Relaxed structures: ScTl2BiSe4

One point defect at a time was put into ScTl2BiSe4: Bi-on-Tl antisite (site 1 of 2); Tl-on-Bi antisite. The perfect cell has 32 atoms. Its lattice was held, and the atoms relaxed.

ScTl2BiSe4 (P2/m), relaxed in r2SCAN:
{"group": "P2/m", "cell": {"a": 7.186, "b": 4.11, "c": 8.008, "beta": 107.02}, "sites": [["Bi", "1f", 0, 0.5, 0.5], ["Sc", "1g", 0.5, 0, 0.5], ["Se", "2m", 0.2544, 0, 0.7075], ["Se", "2n", 0.2833, 0.5, 0.3018], ["Tl", "1a", 0, 0, 0], ["Tl", "1e", 0.5, 0.5, 0]]}

ScTl2BiSe4 (P2/m), relaxed in PBEsol:
{"group": "P2/m", "cell": {"a": 7.104, "b": 4.063, "c": 7.847, "beta": 107.18}, "sites": [["Bi", "1f", 0, 0.5, 0.5], ["Sc", "1g", 0.5, 0, 0.5], ["Se", "2m", 0.257, 0, 0.7124], ["Se", "2n", 0.283, 0.5, 0.2978], ["Tl", "1a", 0, 0, 0], ["Tl", "1e", 0.5, 0.5, 0]]}

A neutral Bi-on-Tl antisite (site 1 of 2) in ScTl2BiSe4 (P2/m), 32-atom cell, spin-polarized, relaxed in r2SCAN:
32
Lattice="4.8403 0 7.6585 -7.1862 8.2194 -0.0022 -7.1862 -8.2194 -0.0022" pbc="T T T"
Tl -7.131 -0.045 0.006
Tl -10.729 2.015 0
Tl -7.141 4.223 0.02
Bi -7.58 -7.475 0.382
Se -5.848 -6.357 2.241
Se -2.483 -4.097 2.178
Se -9.677 -0.075 2.179
Se -2.363 -0.078 2.196
Se -5.848 -2.017 2.284
Se -5.829 2.023 2.276
Se -2.512 4.095 2.28
Se -5.834 6.053 2.346
Sc -4.708 -3.981 3.766
Bi -8.373 -2.062 3.835
Sc -4.862 0.013 3.84
Bi -8.363 2.032 3.751
Sc -4.724 8.082 3.809
Bi -1.077 -2.113 3.86
Bi -1.18 2.073 3.908
Sc -4.76 4.065 3.855
Se -3.737 -6.163 5.087
Se -6.962 -4.124 5.349
Se -3.693 -2.024 5.279
Se -3.634 1.994 5.349
Se -7.031 0.021 5.401
Se 0.214 -0.027 5.415
Se -7.028 4.002 5.44
Se -3.657 6.107 5.358
Tl 1.235 -2.104 7.608
Tl -6.022 -2.024 7.628
Tl 1.333 2.111 7.644
Tl -2.512 -4.149 7.655

A neutral Bi-on-Tl antisite (site 1 of 2) in ScTl2BiSe4 (P2/m), 32-atom cell, spin-polarized, relaxed in PBEsol:
32
Lattice="4.7846 0 7.4977 -7.1044 8.1252 -0.0015 -7.1044 -8.1252 -0.0015" pbc="T T T"
Tl -7.229 -4.032 0.007
Tl -10.604 1.988 0.003
Tl -7.07 4.129 0
Bi -7.525 -7.341 0.295
Se -2.47 -4.061 2.107
Se -9.569 -0.072 2.1
Se -2.368 -0.085 2.13
Se -5.755 -6.25 2.197
Se -5.779 -2.002 2.218
Se -5.754 2.001 2.193
Se -2.49 4.055 2.187
Se -5.779 6.001 2.239
Sc -4.669 -3.962 3.688
Bi -8.248 1.999 3.672
Sc -4.675 7.969 3.726
Bi -1.076 -2.096 3.783
Bi -8.272 -2.035 3.765
Sc -4.79 0.017 3.762
Bi -1.159 2.042 3.807
Sc -4.709 4.026 3.767
Se -3.676 -6.129 5.039
Se -3.654 -2.014 5.204
Se -6.875 -4.081 5.291
Se -6.945 0.018 5.34
Se 0.219 -0.023 5.337
Se -3.605 1.98 5.261
Se -3.625 6.033 5.281
Se -6.939 3.958 5.368
Tl 1.224 -2.076 7.458
Tl -5.931 -2.015 7.474
Tl -2.275 -0.039 7.486
Tl 1.281 2.09 7.489

A neutral Tl-on-Bi antisite in ScTl2BiSe4 (P2/m), 32-atom cell, relaxed in r2SCAN:
{"group": "C2/m", "cell": {"a": 14.372, "b": 16.439, "c": 9.06, "beta": 122.31}, "sites": [["Bi", "2c", 0, 0, 0.5], ["Bi", "4h", 0, 0.2518, 0.5], ["Sc", "8j", 0.2486, 0.1249, 0.4987], ["Se", "4i", 0.2391, 0.5, 0.6971], ["Se", "4i", 0.2403, 0, 0.698], ["Se", "8j", 0.0226, 0.3777, 0.2954], ["Se", "8j", 0.0235, 0.1256, 0.2918], ["Se", "8j", 0.2413, 0.2495, 0.6979], ["Tl", "2a", 0, 0, 0], ["Tl", "2b", 0, 0.5, 0], ["Tl", "2d", 0, 0.5, 0.5], ["Tl", "4g", 0, 0.2532, 0], ["Tl", "8j", 0.2494, 0.3757, 0.9956]]}

A neutral Tl-on-Bi antisite in ScTl2BiSe4 (P2/m), 32-atom cell, relaxed in PBEsol:
{"group": "C2/m", "cell": {"a": 14.209, "b": 16.25, "c": 8.894, "beta": 122.56}, "sites": [["Bi", "2c", 0, 0, 0.5], ["Bi", "4h", 0, 0.2521, 0.5], ["Sc", "8j", 0.2485, 0.1248, 0.499], ["Se", "4i", 0.242, 0, 0.7026], ["Se", "4i", 0.2421, 0.5, 0.7001], ["Se", "8j", 0.022, 0.3774, 0.2896], ["Se", "8j", 0.0222, 0.1259, 0.287], ["Se", "8j", 0.2431, 0.2497, 0.7022], ["Tl", "2a", 0, 0, 0], ["Tl", "2b", 0, 0.5, 0], ["Tl", "2d", 0, 0.5, 0.5], ["Tl", "4g", 0, 0.2538, 0], ["Tl", "8j", 0.2494, 0.3758, 0.9952]]}
